Relaxed structures: SnGe3

Shear strain was applied to SnGe3 between [0001] and [1-100]. The strain is the decrease of the right angle between them, in hundredths of a radian. Indices refer to the conventional cell of the ordered crystal (R3m). On the cubic axes of the simpler crystal in which Ge and Sn aren't told apart, [0001] is of the type <111> and [1-100] is of the type <211>. Only the atoms relaxed in the strained cells.

SnGe3 (R3m), +1.5% shear strain between [0001] and [1-100], relaxed in PBE:
{"group": "Cm", "cell": {"a": 7.343, "b": 4.24, "c": 7.324, "beta": 108.66}, "sites": [["Ge", "2a", 0.3698, 0.5, 0.6115], ["Ge", "2a", 0.3797, 0, 0.14], ["Ge", "2a", 0.4998, 0, 0.4992], ["Sn", "2a", 0.0008, 0, 0.9993]]}

SnGe3 (R3m), +3% shear strain between [0001] and [1-100], relaxed in PBE:
{"group": "Cm", "cell": {"a": 7.344, "b": 4.24, "c": 7.29, "beta": 107.89}, "sites": [["Ge", "2a", 0.369, 0.5, 0.6115], ["Ge", "2a", 0.3795, 0, 0.14], ["Ge", "2a", 0.4997, 0, 0.4992], ["Sn", "2a", 0.0018, 0, 0.9993]]}

SnGe3 (R3m), +4.5% shear strain between [0001] and [1-100], relaxed in PBE:
{"group": "Cm", "cell": {"a": 7.345, "b": 4.24, "c": 7.256, "beta": 107.12}, "sites": [["Ge", "2a", 0.3682, 0.5, 0.6116], ["Ge", "2a", 0.3793, 0, 0.14], ["Ge", "2a", 0.4997, 0, 0.4992], ["Sn", "2a", 0.0029, 0, 0.9992]]}
